Relaxed structures: CuBS2

In CuBS2, every Cu atom was replaced by Li or Au. Each began in the structure of CuBS2, and the atoms and the lattice relaxed within its symmetry.

CuBS2 (I-42d), relaxed in rev-vdW-DF2 (CP2K):
{"group": "I-42d", "cell": {"a": 5.008, "c": 9.055}, "sites": [["B", "4b", 0, 0, 0.5], ["Cu", "4a", 0, 0, 0], ["S", "8d", 0.1959, 0.75, 0.625]]}

LiBS2 (I-42d), relaxed in vdW-DF2 (VASP):
{"group": "I-42d", "cell": {"a": 5.368, "c": 8.555}, "sites": [["B", "4b", 0, 0, 0.5], ["Li", "4a", 0, 0, 0], ["S", "8d", 0.1815, 0.75, 0.625]]}

LiBS2 (I-42d), relaxed in rev-vdW-DF2 (CP2K):
{"group": "I-42d", "cell": {"a": 5.367, "c": 8.158}, "sites": [["B", "4b", 0, 0, 0.5], ["Li", "4a", 0, 0, 0], ["S", "8d", 0.1798, 0.75, 0.625]]}

AuBS2 (I-42d), unstable to distortion according to a learned potential, relaxed in r2SCAN (our DFT code):
{"group": "I-42d", "cell": {"a": 5.351, "c": 8.95}, "sites": [["Au", "4a", 0, 0, 0], ["B", "4b", 0, 0, 0.5], ["S", "8d", 0.1658, 0.75, 0.625]]}

AuBS2 (I-42d), unstable to distortion according to a learned potential, relaxed in PBEsol (our DFT code):
{"group": "I-42d", "cell": {"a": 5.275, "c": 8.97}, "sites": [["Au", "4a", 0, 0, 0], ["B", "4b", 0, 0, 0.5], ["S", "8d", 0.1687, 0.75, 0.625]]}

AuBS2 (I-42d), unstable to distortion according to a learned potential, relaxed in LDA (VASP):
{"group": "I-42d", "cell": {"a": 5.237, "c": 8.931}, "sites": [["Au", "4a", 0, 0, 0], ["B", "4b", 0, 0, 0.5], ["S", "8d", 0.1689, 0.75, 0.625]]}

AuBS2 (I-42d), unstable to distortion according to a learned potential, relaxed in vdW-DF2 (VASP):
{"group": "I-42d", "cell": {"a": 5.59, "c": 9.034}, "sites": [["Au", "4a", 0, 0, 0], ["B", "4b", 0, 0, 0.5], ["S", "8d", 0.157, 0.75, 0.625]]}

AuBS2 (I-42d), unstable to distortion according to a learned potential, relaxed in r2SCAN+D3(BJ) (our DFT code):
{"group": "I-42d", "cell": {"a": 5.328, "c": 8.894}, "sites": [["Au", "4a", 0, 0, 0], ["B", "4b", 0, 0, 0.5], ["S", "8d", 0.166, 0.75, 0.625]]}

AuBS2 (I-42d), unstable to distortion according to a learned potential, relaxed in rev-vdW-DF2 (CP2K):
{"group": "I-42d", "cell": {"a": 5.344, "c": 8.979}, "sites": [["Au", "4a", 0, 0, 0], ["B", "4b", 0, 0, 0.5], ["S", "8d", 0.1668, 0.75, 0.625]]}
